Relaxed structures from a DFT study of P on O's site in PbTiO3 (P4mm)

They can include metastable forms and reference structures, such as a clean host or a free molecule. Learned potentials proposed many of the starting structures, and made any amorphous part.

A periodic cell (O35PPb12Ti12, charge -1), relaxed in r2SCAN:
60
Lattice="7.6846 -3.8423 4.4826 3.8423 7.6846 -4.4826 -3.8423 7.6846 4.4826" pbc="T T T"
O 3.832 5.772 -2.831
Ti 5.766 5.794 -2.41
O 1.939 1.95 -0.57
O 1.898 5.805 -0.636
O 5.759 5.893 -0.642
O 2.03 9.577 -0.624
Pb 3.89 3.93 0.025
Pb 7.678 3.863 0.095
Pb 0.002 7.686 0.138
Pb 3.838 7.694 0.068
Pb 7.661 7.682 0.064
Pb 0 11.508 0.123
Pb 3.835 11.497 0.074
O 1.914 -0.023 1.478
O -0.036 1.917 1.484
O 3.861 1.933 1.488
O 1.901 3.885 1.473
O 9.602 3.845 1.632
O 5.759 3.858 1.65
O 5.753 -0.005 1.655
Ti 1.905 1.921 1.723
O 7.67 1.916 1.657
O 3.849 5.723 1.742
O 7.688 5.73 1.747
O -0.011 5.754 1.656
O 0.004 9.605 1.69
O 5.763 7.647 1.849
O 1.878 7.674 1.76
O 3.812 9.584 1.844
O 1.889 11.528 1.766
Ti 5.726 1.932 2.05
Ti 9.594 1.936 2.087
Ti 1.926 5.734 2.113
Ti 9.622 5.773 2.091
Ti 5.777 5.763 2.209
Ti 1.927 9.605 2.203
Ti 5.751 9.586 2.195
O 5.67 1.936 3.82
O 5.726 -1.892 3.942
O 1.901 5.633 3.876
P 1.919 1.921 3.97
O -1.885 5.718 3.962
O 5.794 5.737 3.973
O 1.927 9.607 3.962
O 5.749 9.582 3.989
Pb 7.612 0.079 4.5
Pb 0.062 7.616 4.51
Pb 7.616 11.473 4.481
Pb 3.836 3.82 4.569
Pb 3.859 7.671 4.601
O 5.793 0.009 6.208
O 0.005 5.794 6.197
O 3.843 5.787 6.239
O 5.768 7.684 6.163
O 3.869 1.919 6.335
O 5.796 3.838 6.251
O 1.916 3.858 6.347
Ti 5.762 5.753 6.63
Ti 5.755 1.907 6.685
Ti 1.912 5.753 6.665

A periodic cell (O35PPb12Ti12, charge +1), relaxed in r2SCAN:
60
Lattice="7.6846 -3.8423 4.4826 3.8423 7.6846 -4.4826 -3.8423 7.6846 4.4826" pbc="T T T"
O 3.833 5.754 -2.886
Ti 5.775 5.78 -2.507
O 5.764 5.851 -0.728
O 2 5.842 -0.617
O 1.971 9.558 -0.623
O 2.175 1.982 -0.506
Pb 3.884 4.037 -0.067
Pb 3.875 7.698 0.038
Pb 7.572 3.785 0.133
Pb 7.626 7.522 0.114
Pb 0.023 7.716 0.124
Pb 0.008 11.49 0.088
O 1.925 -0.037 1.371
O 1.923 3.896 1.396
O -0.083 1.892 1.51
Ti 1.728 1.893 1.465
O 9.588 3.824 1.623
O 0.012 5.769 1.648
O 3.861 5.79 1.63
O 3.896 9.594 1.645
O 1.942 11.518 1.647
O 5.638 3.808 1.736
O 1.927 7.688 1.673
O 0.021 9.632 1.663
O 5.655 0.051 1.755
O 7.62 1.915 1.799
O 7.621 5.672 1.789
O 5.791 7.66 1.788
Ti 1.937 5.731 2.041
Ti 9.586 1.94 2.104
Ti 9.546 5.745 2.106
Ti 1.96 9.604 2.113
Ti 5.719 5.765 2.241
Ti -1.867 9.63 2.19
Ti 5.768 9.578 2.215
Ti 5.666 1.945 2.301
O 3.629 1.925 2.39
P 2.388 1.964 3.63
O 1.933 5.686 3.823
O -1.782 5.678 3.927
O 1.921 9.61 3.874
O 5.65 -1.952 3.963
O 5.715 5.784 3.998
O 5.656 9.593 3.99
O 5.804 1.961 4.051
Pb 0.083 7.499 4.41
Pb 7.514 11.374 4.418
Pb 7.55 0.165 4.48
Pb 0.044 3.826 4.516
Pb 3.844 3.986 4.698
Pb 3.789 7.726 4.681
O 0.028 5.741 6.086
O 5.774 -0.02 6.198
O 5.773 7.696 6.207
O 1.95 3.853 6.296
O 5.805 3.882 6.323
O 3.861 1.937 6.436
O 3.845 5.84 6.363
Ti 5.75 1.904 6.643
Ti 1.893 5.759 6.7

A periodic cell (O35PPb12Ti12, charge +1, atomic moments summing to 1.3 μB), relaxed in r2SCAN:
60
Lattice="7.6846 -3.8423 4.4826 3.8423 7.6846 -4.4826 -3.8423 7.6846 4.4826" pbc="T T T"
O 3.844 5.761 -2.854
Ti 5.754 5.811 -2.417
O 1.94 1.948 -0.566
O 1.987 5.859 -0.633
O 5.75 5.875 -0.649
O 2.047 9.584 -0.634
Pb 3.937 3.974 -0.003
Pb 7.665 3.855 0.097
Pb 0.001 7.685 0.119
Pb 0.011 11.508 0.109
Pb 7.682 7.622 0.176
Pb 3.775 7.658 0.167
Pb 3.791 11.534 0.181
O 1.919 -0.01 1.499
O -0.019 1.934 1.492
Ti 1.927 1.931 1.498
O 3.849 1.926 1.52
O 1.916 3.869 1.507
O 9.61 3.851 1.626
O 5.757 -0.009 1.66
O 7.672 1.922 1.703
O 5.75 3.865 1.662
O -0.011 5.756 1.654
O 3.847 5.754 1.697
O 7.678 5.758 1.73
O 1.902 7.672 1.734
O 0 9.594 1.692
O 1.909 11.521 1.72
O 3.82 9.591 1.834
O 5.756 7.656 1.866
Ti 5.721 1.935 2.071
Ti 9.591 1.934 2.085
Ti 1.912 5.718 2.113
Ti 9.642 5.752 2.087
Ti 5.761 5.757 2.222
Ti 1.928 9.601 2.202
Ti 5.75 9.585 2.24
O 5.667 1.933 3.84
O 5.675 -1.828 3.941
P 1.916 1.917 3.913
O 1.906 5.648 3.876
O -1.836 5.664 3.95
O 5.726 5.677 3.989
O 1.93 9.611 3.961
O 5.742 9.59 4.027
Pb 7.564 0.111 4.473
Pb 0.117 7.583 4.485
Pb 7.579 11.436 4.469
Pb 3.854 7.692 4.601
Pb 3.882 3.865 4.684
O 5.762 0.01 6.145
O 0.008 5.766 6.148
O 5.771 3.831 6.226
O 3.844 5.762 6.218
O 5.769 7.674 6.186
O 3.854 1.916 6.344
O 1.912 3.852 6.356
Ti 5.78 5.771 6.618
Ti 5.762 1.897 6.674
Ti 1.906 5.764 6.663

A periodic cell (O35PPb12Ti12, charge +3), relaxed in r2SCAN:
60
Lattice="7.6846 -3.8423 4.4826 3.8423 7.6846 -4.4826 -3.8423 7.6846 4.4826" pbc="T T T"
O 3.838 5.752 -2.855
Ti 5.758 5.785 -2.442
O 5.774 5.784 -0.67
O 2.005 5.803 -0.576
O 1.946 9.574 -0.595
O 2.091 1.985 -0.5
Pb 3.908 4.012 -0.027
Pb 7.608 3.831 0.072
Pb 0.008 7.704 0.134
Pb 3.777 7.688 0.108
Pb 0.023 11.48 0.099
Pb 3.805 11.501 0.099
Pb 7.68 7.505 0.242
Ti 1.646 1.883 1.39
O 1.888 -0.006 1.521
O -0.14 1.92 1.543
O 1.915 3.826 1.64
O 5.698 0.035 1.705
O 5.701 3.831 1.711
O 9.577 3.828 1.662
O 7.617 5.73 1.738
O -0.023 5.759 1.688
O 3.837 5.78 1.662
O 1.924 7.681 1.694
O 5.772 7.685 1.744
O 0.006 9.607 1.701
O 3.866 9.599 1.706
O 1.94 11.513 1.653
O 7.694 1.9 1.762
O 3.774 1.91 2.029
Ti 9.628 1.925 2.137
Ti 1.901 5.713 2.111
Ti 9.54 5.716 2.135
Ti 5.854 1.946 2.182
Ti 5.69 5.76 2.218
Ti 1.934 9.597 2.168
Ti 5.743 9.59 2.25
Ti -1.871 9.659 2.186
P 2.869 1.948 3.34
O 5.567 -1.863 3.929
O 5.824 1.931 3.946
O -1.868 5.697 3.93
O 1.931 5.754 3.883
O 1.901 9.614 3.933
O 5.678 5.751 3.985
O 5.71 9.6 4.015
Pb 0.104 7.529 4.431
Pb 7.499 11.34 4.433
Pb 7.506 0.183 4.476
Pb 3.824 7.694 4.616
Pb 3.898 4.042 4.784
O 5.688 -0.007 6.137
O -0.003 5.749 6.079
O 1.929 3.841 6.246
O 5.775 7.68 6.215
O 3.82 1.947 6.345
O 5.747 3.879 6.251
O 3.835 5.816 6.324
Ti 5.724 1.922 6.655
Ti 1.86 5.783 6.655

A periodic cell (O35PPb12Ti12, atomic moments summing to 0.6 μB), relaxed in r2SCAN:
60
Lattice="7.6846 -3.8423 4.4826 3.8423 7.6846 -4.4826 -3.8423 7.6846 4.4826" pbc="T T T"
O 3.837 5.768 -2.83
Ti 5.762 5.794 -2.398
O 1.936 1.949 -0.561
O 1.929 5.822 -0.628
O 5.763 5.869 -0.634
O 2.06 9.586 -0.636
Pb 3.915 3.951 0.021
Pb 7.671 3.856 0.095
Pb 0.001 7.688 0.132
Pb 3.783 7.687 0.126
Pb 7.7 7.665 0.132
Pb -0.007 11.512 0.12
Pb 3.787 11.511 0.145
O 1.92 -0.007 1.527
O -0.042 1.925 1.45
O 3.864 1.931 1.468
O 1.904 3.865 1.529
Ti 1.907 1.921 1.606
O 9.604 3.844 1.633
O 5.755 -0.01 1.652
O 7.669 1.915 1.677
O 5.758 3.864 1.656
O 3.844 5.736 1.73
O 7.687 5.749 1.731
O -0.012 5.753 1.657
O 0.003 9.601 1.696
O 1.902 11.524 1.742
O 1.884 7.673 1.751
O 5.759 7.662 1.834
O 3.812 9.587 1.842
Ti 5.719 1.931 2.046
Ti 9.59 1.932 2.091
Ti 1.921 5.732 2.124
Ti 9.632 5.761 2.079
Ti 5.769 5.769 2.202
Ti 1.926 9.602 2.21
Ti 5.753 9.589 2.211
O 5.645 1.928 3.821
O 5.689 -1.86 3.928
P 1.919 1.92 3.942
O 1.9 5.654 3.883
O -1.856 5.69 3.962
O 5.774 5.72 3.969
O 1.935 9.612 3.967
O 5.753 9.585 4
Pb 7.591 0.097 4.481
Pb 0.097 7.599 4.496
Pb 7.589 11.448 4.476
Pb 3.89 3.835 4.623
Pb 3.861 7.678 4.597
O 5.774 0.009 6.166
O 5.789 3.836 6.237
O 0.003 5.777 6.174
O 3.848 5.777 6.231
O 5.768 7.677 6.176
O 3.87 1.92 6.343
O 1.916 3.848 6.329
Ti 1.911 5.753 6.648
Ti 5.767 5.761 6.634
Ti 5.762 1.903 6.685

A periodic cell (O35PPb12Ti12, charge +2, atomic moments summing to 0.6 μB), relaxed in r2SCAN:
60
Lattice="7.6846 -3.8423 4.4826 3.8423 7.6846 -4.4826 -3.8423 7.6846 4.4826" pbc="T T T"
O 3.84 5.752 -2.88
Ti 5.768 5.785 -2.475
O 5.772 5.815 -0.703
O 2.022 5.829 -0.603
O 1.984 9.561 -0.61
O 2.164 1.987 -0.528
Pb 3.897 4.029 -0.046
Pb 7.584 3.8 0.112
Pb 0.023 7.713 0.117
Pb 3.822 7.685 0.074
Pb 0.02 11.49 0.083
Pb 3.84 11.517 0.069
Pb 7.691 7.494 0.18
O 1.911 -0.013 1.428
Ti 1.694 1.887 1.38
O -0.106 1.902 1.491
O 1.908 3.871 1.471
O 9.59 3.822 1.637
O 3.859 5.788 1.643
O 1.951 11.522 1.64
O 5.666 0.052 1.743
O 5.661 3.814 1.733
O 0.007 5.775 1.652
O 1.938 7.687 1.669
O 0.027 9.626 1.663
O 3.891 9.596 1.663
O 7.644 1.911 1.804
O 7.628 5.687 1.783
O 5.792 7.673 1.762
Ti 9.608 1.934 2.115
Ti 1.926 5.724 2.063
Ti 9.555 5.728 2.12
Ti 1.957 9.606 2.13
Ti 5.715 5.767 2.234
Ti 5.763 9.58 2.229
O 3.658 1.934 2.273
Ti 5.745 1.946 2.261
P 2.555 1.965 3.512
O 1.93 5.717 3.841
O 5.624 -1.935 3.939
O -1.791 5.693 3.928
O 1.922 9.613 3.89
O 5.791 1.95 4.021
O 5.705 5.779 3.996
O 5.669 9.6 4
Pb 0.098 7.503 4.416
Pb 7.499 11.356 4.413
Pb 7.537 0.177 4.474
Pb 3.904 4.015 4.744
Pb 3.8 7.717 4.655
O 0.018 5.746 6.081
O 5.757 -0.017 6.185
O 5.779 7.694 6.199
O 1.947 3.843 6.261
O 5.795 3.885 6.287
O 3.844 5.832 6.34
O 3.857 1.945 6.426
Ti 5.75 1.908 6.649
Ti 5.823 5.804 6.647
Ti 1.881 5.764 6.672

A periodic cell (O35PPb12Ti12, charge +5), relaxed in r2SCAN:
60
Lattice="7.6846 -3.8423 4.4826 3.8423 7.6846 -4.4826 -3.8423 7.6846 4.4826" pbc="T T T"
O 3.854 5.745 -2.798
Ti 5.756 5.838 -2.383
O 2.001 5.825 -0.56
O 5.761 5.788 -0.606
O 1.895 1.954 -0.462
O 1.936 9.554 -0.515
Pb 3.879 4.096 -0.082
Pb 7.776 3.965 -0.008
Pb -0.006 7.707 0.144
Pb 0.047 11.476 0.14
Pb 3.765 7.692 0.161
Pb 3.795 11.483 0.158
Pb 7.541 7.405 0.344
Ti 1.684 1.94 1.371
Ti 5.961 1.938 1.55
O 5.714 0.013 1.567
O -0.109 1.987 1.593
O 5.726 3.84 1.609
O 1.877 0.074 1.701
O 3.776 1.94 1.726
O 7.732 1.903 1.723
O 1.876 3.812 1.651
O 9.612 3.85 1.683
O 3.809 5.746 1.707
O -0.089 5.766 1.688
O 1.898 7.689 1.733
O 1.925 11.495 1.74
O 7.633 5.69 1.808
O -0.004 9.568 1.791
O 3.839 9.584 1.799
O 5.735 7.644 1.851
Ti 1.865 5.699 2.108
Ti 9.662 1.942 2.151
Ti 5.677 5.687 2.245
Ti 9.56 5.736 2.212
Ti 1.945 9.606 2.231
Ti 5.751 9.582 2.281
P 3.842 1.919 3.279
O 5.375 1.9 3.566
O 5.605 -1.799 3.927
O 1.853 5.716 3.88
O -1.934 5.726 3.983
O 5.666 5.675 4.025
O 5.774 9.605 4.042
O 1.944 9.613 4.064
Pb 0.064 7.459 4.372
Pb 7.412 0.155 4.488
Pb 3.985 7.584 4.503
Pb 7.542 11.372 4.479
Pb 3.755 4.105 4.847
O -0.034 5.772 6.11
O 5.662 0.005 6.204
O 3.774 1.942 6.223
O 5.776 7.664 6.221
O 1.878 3.864 6.301
O 5.687 3.865 6.264
O 3.816 5.832 6.283
Ti 1.844 5.838 6.643
Ti 5.689 1.913 6.702
Ti 5.801 5.791 6.662

A periodic cell (O35PPb12Ti12, charge +4, atomic moments summing to 0.7 μB), relaxed in r2SCAN:
60
Lattice="7.6846 -3.8423 4.4826 3.8423 7.6846 -4.4826 -3.8423 7.6846 4.4826" pbc="T T T"
O 3.852 5.754 -2.79
Ti 5.759 5.816 -2.378
O 5.767 5.786 -0.603
O 1.986 5.818 -0.546
O 1.924 9.552 -0.5
O 1.894 1.959 -0.437
Pb 3.875 4.067 -0.06
Pb 7.762 3.98 0.007
Pb -0.012 7.72 0.167
Pb 3.772 7.678 0.169
Pb 0.039 11.468 0.161
Pb 3.798 11.488 0.165
Pb 7.554 7.471 0.29
Ti 1.685 1.905 1.413
O 5.717 -0.013 1.522
O 3.806 1.997 1.548
Ti 5.953 1.92 1.572
O -0.119 1.964 1.612
O 5.759 3.842 1.598
O 1.878 0.04 1.664
O 7.733 1.878 1.737
O 1.847 3.807 1.662
O 9.6 3.844 1.69
O 3.81 5.73 1.705
O -0.095 5.771 1.69
O 1.906 7.682 1.734
O 1.932 11.498 1.741
O 7.643 5.695 1.819
O 5.72 7.651 1.848
O 0.011 9.574 1.801
O 3.842 9.584 1.772
Ti 1.865 5.689 2.106
Ti 9.656 1.937 2.166
Ti 5.699 5.695 2.227
Ti 9.544 5.739 2.223
Ti 1.945 9.599 2.23
Ti 5.751 9.586 2.277
P 3.764 2.03 3.14
O 5.313 1.831 3.496
O 5.608 -1.793 3.929
O 1.845 5.707 3.875
O -1.941 5.72 3.991
O 5.693 5.687 4.006
O 5.769 9.596 4.04
O 1.981 9.608 4.052
Pb 0.063 7.469 4.385
Pb 7.414 0.138 4.505
Pb 3.992 7.579 4.519
Pb 7.528 11.365 4.49
Pb 3.777 4.11 4.825
O -0.03 5.771 6.112
O 5.681 0.007 6.233
O 3.775 1.951 6.221
O 5.803 7.674 6.226
O 1.865 3.863 6.324
O 5.711 3.877 6.301
O 3.839 5.884 6.376
Ti 1.858 5.83 6.648
Ti 5.687 1.912 6.713
Ti 5.775 5.79 6.703

A periodic cell (O35PPb12Ti12, charge +7), relaxed in r2SCAN:
60
Lattice="7.6846 -3.8423 4.4826 3.8423 7.6846 -4.4826 -3.8423 7.6846 4.4826" pbc="T T T"
O 3.79 5.746 -2.703
Ti 5.783 5.727 -2.275
Ti 1.908 5.787 -2.202
O 1.855 9.606 -0.675
O 5.746 5.774 -0.512
O 1.909 5.777 -0.36
O 1.911 1.969 -0.339
Pb 4.027 3.855 -0.128
Pb 0.119 7.946 -0.05
Pb 3.251 11.482 -0.058
Pb 7.686 7.68 0.034
Pb 3.899 7.782 -0.014
Pb 7.752 3.803 0.057
Pb -0.152 11.527 0.187
Ti 1.884 1.745 1.617
O 3.797 1.985 1.591
O 0.01 2.06 1.619
O 5.779 3.835 1.59
O 3.792 5.647 1.586
O 7.668 5.764 1.591
Ti 1.893 5.942 1.644
O 5.728 7.699 1.626
O 1.885 -0.024 1.727
O 5.763 -0.035 1.686
O 7.717 1.889 1.724
O 0.039 5.6 1.671
O 1.924 7.716 1.729
O 3.828 9.637 1.691
O 9.608 3.816 1.751
O -0.014 9.606 1.825
O 1.839 11.52 1.818
Ti 5.768 5.743 1.95
Ti 5.748 1.962 1.986
Ti 9.591 5.755 2.01
Ti 5.756 9.51 2.117
Ti 1.95 9.633 2.267
Ti -1.911 9.65 2.326
O 1.886 2.57 3.504
O 1.893 5.205 3.562
O 5.724 2.065 3.803
O 5.795 5.631 3.782
O 5.748 -1.936 3.911
O -2.009 5.738 3.902
O 5.789 9.585 3.875
O 1.97 9.571 4.027
P 2.233 3.871 4.192
Pb 7.446 0.069 4.399
Pb 4.611 3.885 4.524
Pb 0.063 7.553 4.504
Pb 7.569 11.325 4.486
Pb 3.916 7.7 4.636
O 1.869 3.847 5.693
O 5.682 0.024 6.09
O 3.816 2.008 6.137
O 5.893 3.849 6.218
O -0.008 5.743 6.199
O 3.88 5.672 6.23
O 5.728 7.663 6.327
Ti 5.731 1.88 6.612
Ti 1.922 5.826 6.641

A periodic cell (O35PPb12Ti12, charge -1), relaxed in r2SCAN:
60
Lattice="7.6846 -3.8423 4.4826 3.8423 7.6846 -4.4826 -3.8423 7.6846 4.4826" pbc="T T T"
O 3.847 5.523 -2.734
Ti 5.764 5.433 -2.177
O 1.932 1.964 -0.628
O 1.943 5.792 -0.62
O 1.944 9.573 -0.648
O 5.765 5.478 -0.408
Pb -0.029 3.884 0.039
Pb -0.032 7.703 0.046
Pb 3.852 7.7 0.024
Pb 3.818 3.847 0.09
Pb 7.731 3.803 0.134
Pb 7.679 7.692 0.051
Pb 3.822 11.527 0.092
O 1.887 4.003 1.569
O -0.007 5.813 1.639
O 7.726 5.754 1.637
O 1.919 7.693 1.643
O 5.786 7.68 1.563
O 1.903 11.365 1.57
O 5.63 0.007 1.714
O 7.69 1.882 1.681
O 0.009 2.138 1.73
O 5.853 3.842 1.74
O 9.727 3.82 1.66
O 3.842 5.767 1.696
O -0.011 9.58 1.657
O 3.841 9.584 1.708
O 3.84 2.154 1.808
P 1.901 -0.005 1.913
Ti 9.651 1.901 2.11
Ti 1.912 5.835 2.137
Ti 5.774 5.757 2.063
Ti 9.649 5.78 2.076
Ti 5.771 9.609 2.091
Ti 5.734 1.942 2.152
Ti 1.916 9.546 2.156
Ti 1.914 2.243 2.289
O -1.915 5.736 3.832
O 5.797 5.817 3.833
O 5.813 -1.895 3.937
O 5.788 1.938 3.916
O 1.877 5.751 3.901
O 5.798 9.507 3.859
O 1.898 9.629 3.92
O 1.9 2.198 4.058
Pb 7.652 7.641 4.503
Pb -3.804 7.651 4.487
Pb -0.028 7.679 4.536
Pb 3.836 3.889 4.604
Pb 3.829 7.692 4.593
O 5.738 0.033 6.113
O 3.845 1.922 6.119
O 5.738 3.867 6.131
O 5.72 7.657 6.104
O 1.974 3.842 6.233
O 3.808 5.804 6.156
O -0.004 5.54 6.3
Ti 5.76 1.918 6.558
Ti 5.758 5.777 6.586
Ti 1.892 5.752 6.659

A periodic cell (O35PPb12Ti12, charge +1), relaxed in r2SCAN:
60
Lattice="7.6846 -3.8423 4.4826 3.8423 7.6846 -4.4826 -3.8423 7.6846 4.4826" pbc="T T T"
O 3.828 5.526 -2.8
Ti 5.672 5.566 -2.225
O 1.982 2.073 -0.691
O 1.985 9.518 -0.665
O 1.95 5.754 -0.649
O 5.703 5.556 -0.453
Pb 0.083 3.882 -0.001
Pb 7.655 3.796 0.078
Pb 3.829 3.858 0.105
Pb 3.811 7.649 0.094
Pb 7.725 7.644 0.11
Pb 0.014 7.695 0.062
Pb 3.776 11.594 0.104
O 9.716 3.793 1.539
O 0.03 5.828 1.641
O 5.795 7.642 1.631
O 0.016 9.623 1.628
O 5.719 0.051 1.7
P 1.415 0.272 1.745
O 7.706 1.91 1.654
O 5.844 3.838 1.745
O 1.808 3.953 1.723
O 7.752 5.741 1.689
O 1.917 7.695 1.707
O 3.828 9.561 1.723
O 1.971 11.454 1.658
O 0.304 1.577 1.846
O 3.822 5.736 1.784
O 3.906 2.063 1.899
Ti 5.72 9.568 1.984
Ti 9.646 1.905 2.067
Ti 5.744 5.728 2.125
Ti 9.624 5.686 2.066
Ti 5.829 1.922 2.202
Ti 1.891 5.839 2.226
Ti 1.9 9.579 2.165
Ti 2.156 2.284 2.502
O -1.869 5.713 3.813
O 5.844 9.576 3.787
O 5.818 -1.894 3.881
O 5.789 5.775 3.89
O 1.863 9.651 3.924
O 5.887 1.879 3.97
O 1.816 5.81 3.987
O 1.972 2.085 4.262
Pb 7.649 7.643 4.458
Pb -0.146 7.778 4.533
Pb 3.801 7.703 4.553
Pb 3.907 3.921 4.664
O 5.71 7.684 6.03
O 5.959 -0.101 6.149
O 3.903 1.886 6.164
O 1.873 3.906 6.248
O 5.756 3.86 6.177
O 3.797 5.795 6.156
O -0.163 5.917 6.247
Ti 5.824 1.878 6.537
Ti 5.782 5.818 6.54
Ti 1.864 5.825 6.593
Pb 3.625 3.685 8.526

A periodic cell (O35PPb12Ti12, charge +3), relaxed in r2SCAN:
60
Lattice="7.6846 -3.8423 4.4826 3.8423 7.6846 -4.4826 -3.8423 7.6846 4.4826" pbc="T T T"
O 3.932 5.919 -2.704
Ti 5.709 5.605 -2.165
O 1.978 1.936 -0.718
O 1.998 9.641 -0.592
O 1.975 5.649 -0.548
O 5.723 5.601 -0.414
Pb 0.007 7.727 0.002
Pb 0.046 3.827 0.066
Pb 3.848 3.767 0.093
Pb 3.839 7.69 0.059
Pb 7.67 3.789 0.166
Pb 7.663 7.621 0.261
O 0.011 9.669 1.533
O 0.016 5.766 1.553
O 1.972 7.697 1.552
P 3.622 -0.017 1.698
O 0.104 1.681 1.746
O 9.541 3.777 1.732
O 3.83 5.722 1.702
O 5.723 7.68 1.721
O 3.837 9.638 1.672
O 1.94 11.55 1.707
O 3.783 1.832 1.836
O 7.603 1.765 1.834
O 1.884 3.818 1.771
O 5.705 3.797 1.836
O 7.673 5.722 1.792
O 5.246 -0.007 2.1
Ti 9.627 5.717 2.138
Ti 1.94 5.794 2.067
Ti 1.948 9.604 2.057
Ti 5.73 9.614 2.088
Ti 9.628 1.9 2.185
Ti 5.717 5.771 2.166
Ti 1.861 2.044 2.312
Ti 5.784 1.984 2.325
Pb -0.045 7.708 3.595
O -1.835 5.84 3.748
O 1.858 5.885 3.83
O 1.882 9.564 3.823
O 5.688 5.873 3.935
O 5.76 9.655 3.865
O 5.83 -2.107 4.024
O 1.859 2.021 4.063
O 5.752 1.969 4.081
Pb -0.032 3.922 4.503
Pb 3.865 7.735 4.467
Pb 7.685 7.688 4.475
Pb 7.626 11.462 4.48
Pb 3.815 3.886 4.56
O 5.693 3.916 6.073
O 5.833 7.76 6.063
O 5.838 -0.059 6.174
O 3.822 1.919 6.155
O 1.899 3.894 6.192
O 3.749 5.972 6.208
O -0.054 5.839 6.316
Ti 5.756 1.907 6.462
Ti 5.745 5.841 6.488
Ti 1.954 5.68 6.743

A periodic cell (O35PPb12Ti12, atomic moments summing to 0.6 μB), relaxed in r2SCAN:
60
Lattice="7.6846 -3.8423 4.4826 3.8423 7.6846 -4.4826 -3.8423 7.6846 4.4826" pbc="T T T"
O 3.879 5.616 -2.728
Ti 5.752 5.431 -2.141
O 1.942 1.977 -0.667
O 1.956 5.792 -0.614
O 1.957 9.573 -0.64
O 5.738 5.498 -0.372
Pb -0.004 3.87 0.032
Pb 3.811 3.833 0.116
Pb 7.709 3.794 0.15
Pb 3.858 7.697 0.056
Pb 7.692 7.675 0.091
Pb 3.797 11.558 0.102
O 9.71 3.826 1.629
O 1.882 4.003 1.614
O 7.723 5.734 1.648
O 0.003 5.826 1.632
O 1.922 7.701 1.635
O 5.789 7.685 1.596
O 0 9.573 1.636
O 1.894 11.383 1.592
O 5.644 0.011 1.685
O 7.69 1.887 1.694
O 0.041 2.057 1.741
O 3.834 5.774 1.727
O 3.838 9.595 1.726
P 1.892 0.001 1.832
O 5.802 3.821 1.754
O 3.801 2.075 1.851
Ti 9.655 1.916 2.118
Ti 5.766 5.758 2.074
Ti 9.653 5.769 2.088
Ti 1.907 5.851 2.146
Ti 5.767 9.621 2.061
Ti 5.736 1.921 2.169
Ti 1.909 9.552 2.152
Ti 1.908 2.254 2.332
O -1.911 5.746 3.791
O 5.804 5.82 3.843
O 5.859 9.591 3.838
O 5.853 -1.912 3.924
O 5.797 1.899 3.929
O 1.835 5.815 3.916
O 1.849 9.59 3.921
O 1.872 2.187 4.1
Pb -0.023 7.689 4.448
Pb 7.664 3.865 4.503
Pb 7.659 7.662 4.486
Pb 3.853 3.907 4.595
Pb 3.843 7.703 4.585
O 5.761 0.006 6.107
O 3.849 1.931 6.095
O 5.734 3.874 6.114
O 3.815 5.828 6.14
O 5.765 7.694 6.086
O 1.96 3.878 6.221
O -0.042 5.622 6.333
Ti 5.774 1.923 6.524
Ti 1.894 5.777 6.642
Ti 5.773 5.793 6.554
Pb 3.813 3.815 8.879

A periodic cell (O35PPb12Ti12, charge +2, atomic moments summing to 0.6 μB), relaxed in r2SCAN:
60
Lattice="7.6846 -3.8423 4.4826 3.8423 7.6846 -4.4826 -3.8423 7.6846 4.4826" pbc="T T T"
O 3.828 5.546 -2.811
Ti 5.686 5.552 -2.335
O 1.959 9.503 -0.659
O 1.964 2.048 -0.618
O 5.693 5.626 -0.571
O 1.947 5.776 -0.635
Pb 0.073 3.917 0.022
Pb 7.639 3.812 0.064
Pb 3.832 3.876 0.069
Pb 3.771 7.631 0.096
Pb -0.012 7.692 0.074
Pb 7.751 7.654 0.105
Pb 3.795 11.565 0.091
O 9.719 3.803 1.531
P 1.291 0.392 1.645
O 5.808 7.632 1.632
O 5.744 0.05 1.694
O 7.714 1.934 1.65
O 5.808 3.845 1.694
O 1.856 3.966 1.746
O 7.726 5.724 1.677
O 0.025 5.816 1.679
O 1.913 7.691 1.68
O 3.826 9.546 1.69
O 0.013 9.619 1.668
O 1.993 11.446 1.674
O 3.825 5.764 1.756
O 0.278 1.663 1.893
O 3.919 2.019 1.871
Ti 5.71 9.529 1.96
Ti 9.646 1.911 2.08
Ti 5.736 5.733 2.124
Ti 9.58 5.69 2.074
Ti 5.848 1.937 2.188
Ti 1.893 5.843 2.223
Ti 1.894 9.563 2.154
Ti 2.198 2.296 2.503
O 5.819 9.551 3.776
O 5.813 -1.913 3.89
O -1.888 5.699 3.894
O 5.784 5.766 3.889
O 1.855 9.577 3.92
O 5.898 1.897 3.954
O 1.797 5.882 3.993
Pb 7.377 11.341 3.98
O 2.009 2.02 4.251
Pb 7.616 7.621 4.466
Pb 3.866 7.698 4.565
Pb 0.051 7.756 4.555
Pb 3.94 3.906 4.689
O 5.717 7.677 6.085
O 5.921 -0.088 6.162
O 3.91 1.899 6.189
O 1.886 3.894 6.243
O 5.757 3.852 6.213
O 3.807 5.776 6.183
O -0.129 5.913 6.212
Ti 5.82 1.882 6.621
Ti 1.878 5.819 6.601
Ti 5.779 5.801 6.614
